Relaxed structures: Ti3VB4

A uniaxial stress strained Ti3VB4 along [100]. Positive strain is tensile. Indices refer to the conventional cell of the ordered crystal (Cm). The atoms and the rest of the lattice relaxed, so that the only stress is the imposed one.

Ti3VB4 (Cm), relaxed in PBEsol (GPAW):
{"group": "Cm", "cell": {"a": 6.388, "b": 6.015, "c": 4.457, "beta": 110.98}, "sites": [["B", "2a", 0.3448, 0, 0.8819], ["B", "2a", 0.3479, 0.5, 0.8877], ["B", "4b", 0.4053, 0.2495, 0.1216], ["Ti", "2a", 0.1973, 0.5, 0.29], ["Ti", "4b", 0.0517, 0.2486, 0.7063], ["V", "2a", 0.1961, 0, 0.2846]]}

Ti3VB4 (Cm), -0.75% uniaxial strain along [100], relaxed in r2SCAN (VASP):
{"group": "Cm", "cell": {"a": 6.384, "b": 6.048, "c": 4.488, "beta": 110.81}, "sites": [["B", "2a", 0.3452, 0, 0.8842], ["B", "2a", 0.3482, 0.5, 0.8888], ["B", "4b", 0.4051, 0.2496, 0.1209], ["Ti", "2a", 0.1974, 0.5, 0.2899], ["Ti", "4b", 0.0514, 0.2485, 0.7051], ["V", "2a", 0.1962, 0, 0.285]]}

Ti3VB4 (Cm), -0.75% uniaxial strain along [100], relaxed in PBEsol (GPAW):
{"group": "Cm", "cell": {"a": 6.34, "b": 6.023, "c": 4.459, "beta": 110.8}, "sites": [["B", "2a", 0.3449, 0, 0.8826], ["B", "2a", 0.348, 0.5, 0.8881], ["B", "4b", 0.4052, 0.2495, 0.1213], ["Ti", "2a", 0.1975, 0.5, 0.2905], ["Ti", "4b", 0.0515, 0.2486, 0.7056], ["V", "2a", 0.1962, 0, 0.2851]]}

Ti3VB4 (Cm), +0.75% uniaxial strain along [100], relaxed in r2SCAN (VASP):
{"group": "Cm", "cell": {"a": 6.48, "b": 6.035, "c": 4.484, "beta": 111.16}, "sites": [["B", "2a", 0.3449, 0, 0.8829], ["B", "2a", 0.348, 0.5, 0.8878], ["B", "4b", 0.4053, 0.2495, 0.1215], ["Ti", "2a", 0.197, 0.5, 0.289], ["Ti", "4b", 0.0518, 0.2484, 0.7066], ["V", "2a", 0.196, 0, 0.284]]}

Ti3VB4 (Cm), +0.75% uniaxial strain along [100], relaxed in PBEsol (GPAW):
{"group": "Cm", "cell": {"a": 6.435, "b": 6.008, "c": 4.455, "beta": 111.15}, "sites": [["B", "2a", 0.3446, 0, 0.8812], ["B", "2a", 0.3478, 0.5, 0.8872], ["B", "4b", 0.4054, 0.2495, 0.1219], ["Ti", "2a", 0.1972, 0.5, 0.2895], ["Ti", "4b", 0.0519, 0.2485, 0.707], ["V", "2a", 0.196, 0, 0.2841]]}

Ti3VB4 (Cm), +1.5% uniaxial strain along [100], relaxed in r2SCAN (VASP):
{"group": "Cm", "cell": {"a": 6.528, "b": 6.028, "c": 4.482, "beta": 111.33}, "sites": [["B", "2a", 0.3448, 0, 0.8823], ["B", "2a", 0.3479, 0.5, 0.8873], ["B", "4b", 0.4054, 0.2495, 0.1218], ["Ti", "2a", 0.1969, 0.5, 0.2886], ["Ti", "4b", 0.0519, 0.2483, 0.7073], ["V", "2a", 0.1958, 0, 0.2835]]}

Ti3VB4 (Cm), +1.5% uniaxial strain along [100], relaxed in PBEsol (GPAW):
{"group": "Cm", "cell": {"a": 6.483, "b": 6.0, "c": 4.453, "beta": 111.32}, "sites": [["B", "2a", 0.3445, 0, 0.8807], ["B", "2a", 0.3477, 0.5, 0.8868], ["B", "4b", 0.4054, 0.2494, 0.1222], ["Ti", "2a", 0.197, 0.5, 0.289], ["Ti", "4b", 0.0521, 0.2485, 0.7077], ["V", "2a", 0.1958, 0, 0.2837]]}

Ti3VB4 (Cm), +1.5% uniaxial strain along [100], other dimensions held, relaxed in r2SCAN (VASP):
{"group": "Cm", "cell": {"a": 6.528, "b": 6.041, "c": 4.494, "beta": 111.27}, "sites": [["B", "2a", 0.3449, 0, 0.8829], ["B", "2a", 0.3479, 0.5, 0.8877], ["B", "4b", 0.4053, 0.2495, 0.1215], ["Ti", "2a", 0.1969, 0.5, 0.2885], ["Ti", "4b", 0.0519, 0.2483, 0.7072], ["V", "2a", 0.1958, 0, 0.2834]]}

Ti3VB4 (Cm), +1.5% uniaxial strain along [100], other dimensions held, relaxed in PBEsol (GPAW):
{"group": "Cm", "cell": {"a": 6.483, "b": 6.015, "c": 4.466, "beta": 111.26}, "sites": [["B", "2a", 0.3446, 0, 0.8812], ["B", "2a", 0.3477, 0.5, 0.8871], ["B", "4b", 0.4054, 0.2495, 0.1219], ["Ti", "2a", 0.197, 0.5, 0.2889], ["Ti", "4b", 0.0521, 0.2485, 0.7077], ["V", "2a", 0.1958, 0, 0.2835]]}
